Crystal record: Rb2HfClBr5 (I4mm)

The starting structure is a calculated one from the Alexandria database (agm005167759).

Method
r2SCAN: meta-GGA DFT (our DFT code), gave the structure
HSE06: hybrid DFT (VASP), at the r2SCAN geometry
PBEsol: plane-wave DFT (our DFT code), relaxed for itself
PET-OMAD-S: machine-learned potential, relaxed for itself

Computing times, on virtual CPUs of a shared AMD EPYC server
Method | k-points | One run
r2SCAN (our DFT code) | 5×5×5 | 66 s on 1 CPU
PBEsol (our DFT code) | 5×5×5 | 34 s on 1 CPU
MS1 (VASP) | 5×5×5 | not given
r2SCAN+D3(BJ) (our DFT code) | 5×5×5 | 41 s on 1 CPU
HSE06 (VASP) | 3×3×3 | not given
DD-RSH-CAM (our DFT code) | 3×3×3 | 2 min on 1 CPU
HSE06+BSE (VASP) | 4×4×4 | not given
PET-OMAD-S | n/a | under 1 s on 1 CPU
One run is the wall time to compute the 9-atom cell from scratch, at fixed geometry with those k-points, plus any analysis of its bands, orbitals and charges, which differs between methods. One run of DD-RSH-CAM (our DFT code) leaves out the run for its permittivity. The time of a method with +BSE in its name includes its semilocal bands and screening, but not the run whose gap it borrows.

The formation energy's elemental references include the Br2 molecule.

Structure
{"space_group": "I4mm (No. 107)", "abc_angstrom": [7.582, 7.582, 10.563], "angles": [90, 90, 90], "sites": [["Cl", "2a", 0, 0, 0.9822], ["Br", "2a", 0, 0, 0.5041], ["Br", "8c", 0.256, 0.256, 0.2493], ["Rb", "4b", 0, 0.5, 0.4995], ["Hf", "2a", 0, 0, 0.7516]]}

Hf has 5 Br at 2.62 and 1 Cl at 2.44 Å.

Stability
At 0 K, r2SCAN finds a vibration that is very soft or unstable.

Properties
Property | r2SCAN | HSE06 | PBEsol | PET-OMAD-S
Band gap (eV) | 3.60 | 4.33 | 3.08 | n/a
Formation energy (eV/atom) | −2.043 | n/a | −1.824 | −1.808
Volume per atom (Å³) | 33.74 | n/a | 32.46 | 32.44
Mean electronic permittivity | 3.09 | n/a | 3.43 | n/a
Highest TO phonon at Γ (cm⁻¹) | 292 | n/a | 291 | 289

In r2SCAN the gap is direct; the valence edge is mainly Br p; the conduction edge is mainly Hf d. The hybrid DD-RSH-CAM in our DFT code disagrees on the band gap, giving 5.99 eV. Excitons were added by the Bethe-Salpeter equation (HSE06+BSE, in VASP), on PBEsol bands moved rigidly to the gap of HSE06. In tests, such excitons' binding energies lay up to 35% above those of published calculations. The ions are held still. In a polar crystal their screening weakens the real binding, at times severalfold if it is well under 1 eV. The equation's k-mesh and limited bands can put its refractive index 5% off, or 10% near the absorption edge. HSE06's gap is often 1 to 3 eV too narrow in a wide-gap crystal, and about 1 eV in a thin film, which puts the excitons too low by as much, and an index up to 15% too high. In HSE06+BSE, the lowest direct exciton's binding energy is 1.30 eV, the lowest bright exciton's energy is 3.34 eV and the mean refractive index at 589 nm is 2.04. The binding energy counts from the smallest direct gap, and that exciton is dark or weak.